Relaxed structures from a DFT study of interstitial H in C (Fd-3m); neutral

They can include metastable forms, forms that only their symmetry keeps from distorting, and reference structures, such as a clean host or a free molecule. Many lattices were held, and may come from another functional.

A supercell with the defect (64 C and 1 H atoms, net moment 1 μB), relaxed in r2SCAN:
65
Lattice="0 0 7.1222 0 -7.1222 0 7.1222 0 0" pbc="T T T"
C 5.992 -1.54 0.24
C 0.439 -6.693 0.444
C 2.217 -4.888 0.449
C 5.787 -4.901 0.445
C 0.481 -3.152 0.439
C 4.022 -3.11 0.444
C 2.23 -1.335 0.445
C 3.96 -6.63 0.478
H 5.342 -0.889 0.89
C 3.08 -5.751 1.341
C 6.661 -5.793 1.336
C 1.344 -4.015 1.331
C 4.897 -4.002 1.335
C 6.724 -2.272 1.302
C 3.122 -2.21 1.336
C 1.331 -0.445 1.335
C 4.692 -0.24 1.54
C 2.206 -6.668 2.235
C 0.439 -4.899 2.222
C 3.997 -4.876 2.235
C 2.228 -3.11 2.222
C 5.788 -3.11 2.21
C 0.439 -1.336 2.21
C 5.754 -6.63 2.272
C 3.96 -1.302 2.272
C 1.323 -5.784 3.119
C 3.113 -3.994 3.119
C 6.674 -4.004 3.11
C 1.333 -2.222 3.11
C 4.896 -2.21 3.11
C 6.661 -0.444 3.11
C 4.89 -5.751 3.152
C 3.08 -0.439 3.152
C 0.439 -6.68 4.004
C 3.997 -6.668 4.026
C 2.223 -4.894 4.008
C 5.783 -4.888 4.015
C 0.448 -3.119 3.994
C 4.009 -3.11 4.004
C 2.217 -1.331 4.015
C 5.787 -1.335 4.002
C 3.113 -5.784 4.909
C 6.674 -5.793 4.899
C 1.338 -4.008 4.894
C 4.901 -4.015 4.888
C 3.122 -2.222 4.899
C 6.686 -2.235 4.876
C 1.344 -0.449 4.888
C 4.897 -0.445 4.901
C 2.228 -6.68 5.793
C 5.788 -6.693 5.793
C 0.448 -4.909 5.784
C 4.009 -4.899 5.793
C 5.793 -3.152 5.751
C 2.238 -3.119 5.784
C 0.481 -1.341 5.751
C 4.022 -1.336 5.793
C 4.93 -2.272 6.631
C 6.724 -0.478 6.63
C 1.333 -5.793 6.68
C 4.896 -5.793 6.693
C 3.122 -4.004 6.68
C 6.686 -4.026 6.668
C 1.355 -2.235 6.668
C 3.122 -0.444 6.693

A supercell with the defect (216 C and 1 H atoms, net moment 1 μB), relaxed in r2SCAN:
217
Lattice="0 0 10.6834 0 -10.6834 0 10.6834 0 0" pbc="T T T"
C 9.556 -1.544 0.237
C 0.44 -10.256 0.442
C 4.004 -10.237 0.447
C 2.222 -8.462 0.445
C 9.344 -8.458 0.45
C 0.446 -6.682 0.444
C 4.003 -6.674 0.447
C 7.566 -6.674 0.447
C 2.239 -4.909 0.442
C 5.791 -4.893 0.445
C 9.353 -4.903 0.44
C 0.489 -3.16 0.435
C 4.011 -3.117 0.444
C 7.585 -3.111 0.442
C 2.232 -1.341 0.44
C 5.788 -1.331 0.45
C 7.517 -10.188 0.481
C 5.765 -8.436 0.452
H 8.903 -0.89 0.89
C 10.221 -9.353 1.338
C 3.111 -9.348 1.337
C 6.634 -9.304 1.346
C 1.332 -7.571 1.336
C 4.884 -7.555 1.338
C 8.453 -7.561 1.341
C 3.119 -5.79 1.334
C 6.677 -5.782 1.337
C 10.24 -5.79 1.334
C 1.358 -4.028 1.329
C 4.9 -4.003 1.336
C 8.462 -4.006 1.331
C 10.289 -2.277 1.299
C 3.119 -2.227 1.334
C 6.682 -2.208 1.338
C 1.335 -0.45 1.331
C 4.891 -0.44 1.341
C 8.25 -0.237 1.544
C 2.221 -10.24 2.224
C 5.763 -10.224 2.24
C 0.438 -8.461 2.226
C 3.997 -8.452 2.229
C 7.553 -8.434 2.24
C 2.223 -6.678 2.225
C 5.781 -6.668 2.229
C 9.347 -6.674 2.227
C 0.449 -4.9 2.222
C 4.008 -4.894 2.225
C 7.569 -4.892 2.224
C 2.23 -3.12 2.222
C 5.79 -3.109 2.226
C 9.351 -3.111 2.208
C 0.44 -1.338 2.208
C 4.004 -1.334 2.227
C 9.312 -10.188 2.276
C 7.517 -1.3 2.276
C 1.329 -9.349 3.115
C 4.882 -9.339 3.125
C 3.11 -7.565 3.118
C 6.669 -7.553 3.125
C 10.234 -7.564 3.12
C 1.335 -5.788 3.115
C 4.894 -5.781 3.118
C 8.457 -5.782 3.117
C 3.117 -4.005 3.115
C 6.679 -4 3.115
C 10.238 -4.003 3.109
C 1.332 -2.226 3.109
C 4.893 -2.222 3.12
C 8.455 -2.208 3.111
C 3.111 -0.444 3.117
C 10.221 -0.443 3.111
C 8.447 -9.304 3.16
C 6.634 -0.435 3.16
C 0.438 -10.239 4.003
C 3.997 -10.235 4.012
C 7.553 -10.224 4.03
C 2.22 -8.457 4.007
C 5.78 -8.451 4.014
C 9.341 -8.436 4.028
C 0.444 -6.677 4.005
C 4.003 -6.674 4.008
C 7.564 -6.668 4.012
C 2.226 -4.897 4.004
C 5.787 -4.891 4.007
C 9.348 -4.893 4.002
C 0.444 -3.115 4
C 4.006 -3.115 4.005
C 7.568 -3.109 4.003
C 2.222 -1.336 4.002
C 5.765 -1.329 4.028
C 9.344 -1.331 4.006
C 3.11 -9.346 4.899
C 6.669 -9.339 4.911
C 10.234 -9.344 4.9
C 1.333 -7.568 4.897
C 4.892 -7.563 4.901
C 8.455 -7.555 4.909
C 3.115 -5.786 4.896
C 6.675 -5.781 4.899
C 10.238 -5.786 4.894
C 1.336 -4.007 4.891
C 4.897 -4.004 4.897
C 8.458 -4.003 4.893
C 3.115 -2.225 4.894
C 6.674 -2.222 4.9
C 10.237 -2.225 4.892
C 1.332 -0.445 4.893
C 4.884 -0.442 4.909
C 8.453 -0.44 4.903
C 2.223 -10.239 5.786
C 5.781 -10.235 5.796
C 9.347 -10.237 5.79
C 0.444 -8.459 5.788
C 4.003 -8.457 5.79
C 7.564 -8.452 5.796
C 2.226 -6.678 5.786
C 5.786 -6.674 5.79
C 9.347 -6.674 5.79
C 0.447 -4.899 5.781
C 4.008 -4.896 5.786
C 7.568 -4.894 5.786
C 2.228 -3.118 5.781
C 5.788 -3.115 5.788
C 9.349 -3.117 5.782
C 0.446 -1.337 5.782
C 4.003 -1.334 5.79
C 7.566 -1.334 5.79
C 1.335 -9.349 6.676
C 4.894 -9.346 6.683
C 8.457 -9.348 6.682
C 3.115 -7.568 6.678
C 6.675 -7.565 6.683
C 10.238 -7.57 6.678
C 1.337 -5.79 6.674
C 4.897 -5.786 6.678
C 8.459 -5.79 6.674
C 3.119 -4.008 6.674
C 6.678 -4.005 6.676
C 10.242 -4.012 6.668
C 1.341 -2.229 6.668
C 4.899 -2.225 6.678
C 8.459 -2.227 6.674
C 3.119 -0.447 6.674
C 6.677 -0.444 6.682
C 10.24 -0.447 6.674
C 0.449 -10.243 7.564
C 4.008 -10.239 7.57
C 7.569 -10.24 7.572
C 2.226 -8.461 7.567
C 5.787 -8.457 7.573
C 9.348 -8.462 7.571
C 0.447 -6.683 7.565
C 4.008 -6.678 7.568
C 7.568 -6.678 7.57
C 2.23 -4.901 7.563
C 5.79 -4.897 7.567
C 9.351 -4.909 7.555
C 0.454 -3.125 7.553
C 4.013 -3.118 7.565
C 7.572 -3.12 7.564
C 2.239 -1.338 7.555
C 5.791 -1.336 7.571
C 9.353 -1.341 7.561
C 8.465 -4.028 8.436
C 10.253 -2.24 8.434
C 1.358 -0.452 8.436
C 10.238 -9.355 8.461
C 3.117 -9.349 8.459
C 6.679 -9.349 8.464
C 1.336 -7.573 8.457
C 4.897 -7.568 8.461
C 8.458 -7.571 8.462
C 3.119 -5.79 8.456
C 6.678 -5.788 8.459
C 10.242 -5.797 8.452
C 1.343 -4.014 8.45
C 4.902 -4.007 8.457
C 3.126 -2.229 8.452
C 6.684 -2.226 8.461
C 4.9 -0.445 8.462
C 8.462 -0.45 8.458
C 2.23 -10.243 9.344
C 0.444 -8.464 9.349
C 4.006 -8.459 9.349
C 2.228 -6.683 9.346
C 5.788 -6.677 9.349
C 9.349 -6.682 9.347
C 0.454 -4.911 9.339
C 4.013 -4.899 9.346
C 7.572 -4.9 9.344
C 9.359 -3.16 9.304
C 2.241 -3.125 9.339
C 5.793 -3.115 9.349
C 0.489 -1.346 9.304
C 4.011 -1.337 9.347
C 9.351 -10.256 9.353
C 5.79 -10.239 9.355
C 7.568 -8.461 9.355
C 7.585 -1.338 9.353
C 1.332 -9.355 10.238
C 4.893 -9.344 10.243
C 3.115 -7.57 10.239
C 6.674 -7.564 10.243
C 10.237 -7.572 10.24
C 1.341 -5.797 10.235
C 4.899 -5.786 10.239
C 8.459 -5.79 10.237
C 3.126 -4.012 10.235
C 6.684 -4.003 10.238
C 10.253 -4.03 10.224
C 8.494 -2.277 10.188
C 1.359 -2.24 10.224
C 4.901 -2.225 10.24
C 10.289 -0.481 10.188
C 3.119 -0.447 10.237
C 8.455 -9.353 10.256
C 6.682 -0.443 10.256

A supercell with the defect (64 C and 1 H atoms, net moment 1 μB), relaxed in HSE06 with r2SCAN's correction to the forces for the k-mesh:
65
Lattice="0 0 7.0868 0 -7.0868 0 7.0868 0 0" pbc="T T T"
C 5.964 -1.535 0.237
C 0.438 -6.66 0.441
C 2.207 -4.865 0.446
C 5.759 -4.878 0.442
C 0.48 -3.138 0.436
C 4.003 -3.096 0.441
C 2.22 -1.33 0.442
C 3.94 -6.598 0.473
H 5.316 -0.886 0.885
C 6.628 -5.764 1.331
C 3.064 -5.722 1.336
C 1.337 -3.995 1.326
C 4.872 -3.982 1.33
C 6.69 -2.261 1.299
C 3.106 -2.199 1.331
C 1.324 -0.443 1.33
C 4.667 -0.238 1.535
C 2.197 -6.636 2.223
C 0.439 -4.876 2.211
C 3.979 -4.854 2.223
C 2.218 -3.096 2.211
C 5.76 -3.096 2.199
C 0.438 -1.331 2.199
C 5.728 -6.598 2.261
C 3.941 -1.299 2.261
C 1.316 -5.755 3.105
C 4.865 -5.722 3.137
C 3.097 -3.974 3.105
C 6.64 -3.984 3.096
C 1.326 -2.211 3.096
C 4.871 -2.199 3.095
C 3.064 -0.436 3.137
C 6.628 -0.442 3.095
C 0.439 -6.649 3.984
C 3.979 -6.636 4.005
C 2.214 -4.872 3.988
C 5.756 -4.865 3.995
C 0.448 -3.105 3.974
C 3.991 -3.096 3.984
C 2.207 -1.327 3.995
C 5.759 -1.33 3.982
C 3.097 -5.755 4.885
C 6.64 -5.763 4.875
C 1.33 -3.988 4.871
C 4.875 -3.995 4.864
C 3.106 -2.211 4.875
C 6.652 -2.223 4.854
C 1.337 -0.446 4.864
C 4.872 -0.443 4.877
C 5.766 -3.138 5.722
C 0.48 -1.337 5.722
C 5.76 -6.66 5.763
C 2.218 -6.649 5.763
C 0.448 -4.886 5.754
C 3.991 -4.876 5.763
C 2.228 -3.105 5.754
C 4.003 -1.331 5.763
C 1.326 -5.763 6.648
C 3.106 -3.984 6.648
C 6.652 -4.005 6.636
C 4.903 -2.261 6.598
C 1.348 -2.223 6.636
C 6.691 -0.474 6.598
C 4.871 -5.764 6.66
C 3.106 -0.442 6.66

A supercell with the defect (64 C and 1 H atoms, net moment 1 μB), relaxed in PBEsol with r2SCAN's correction to the forces for the k-mesh:
65
Lattice="0 0 7.1099 0 -7.1099 0 7.1099 0 0" pbc="T T T"
C 5.987 -1.544 0.235
C 0.44 -6.682 0.443
C 2.214 -4.88 0.447
C 5.778 -4.894 0.444
C 0.482 -3.148 0.437
C 4.015 -3.106 0.443
C 2.227 -1.335 0.444
C 3.954 -6.62 0.475
H 5.333 -0.888 0.888
C 6.65 -5.783 1.335
C 3.074 -5.741 1.341
C 1.342 -4.008 1.331
C 4.888 -3.995 1.334
C 6.712 -2.268 1.303
C 3.116 -2.207 1.335
C 1.329 -0.444 1.334
C 4.679 -0.235 1.543
C 2.204 -6.658 2.23
C 0.44 -4.892 2.218
C 3.992 -4.87 2.23
C 2.225 -3.106 2.218
C 5.779 -3.106 2.206
C 0.44 -1.335 2.206
C 5.747 -6.62 2.268
C 3.954 -1.304 2.268
C 1.321 -5.773 3.115
C 4.881 -5.741 3.148
C 3.107 -3.987 3.115
C 6.662 -3.997 3.106
C 1.331 -2.218 3.106
C 4.887 -2.207 3.106
C 3.074 -0.437 3.148
C 6.65 -0.443 3.106
C 0.44 -6.67 3.997
C 3.992 -6.658 4.018
C 2.221 -4.887 4.001
C 5.775 -4.88 4.008
C 0.449 -3.115 3.987
C 4.004 -3.106 3.997
C 2.214 -1.332 4.008
C 5.778 -1.335 3.995
C 3.107 -5.773 4.901
C 6.662 -5.782 4.891
C 1.335 -4.001 4.887
C 4.891 -4.008 4.88
C 3.116 -2.218 4.891
C 6.674 -2.231 4.87
C 1.342 -0.447 4.88
C 4.888 -0.444 4.893
C 5.785 -3.148 5.74
C 0.482 -1.341 5.74
C 2.225 -6.67 5.782
C 5.779 -6.682 5.782
C 0.449 -4.902 5.773
C 4.004 -4.892 5.782
C 2.235 -3.115 5.773
C 4.015 -1.335 5.782
C 4.919 -2.268 6.62
C 6.712 -0.475 6.62
C 1.331 -5.782 6.67
C 4.887 -5.783 6.681
C 3.116 -3.997 6.67
C 6.674 -4.019 6.658
C 1.352 -2.231 6.658
C 3.116 -0.443 6.681
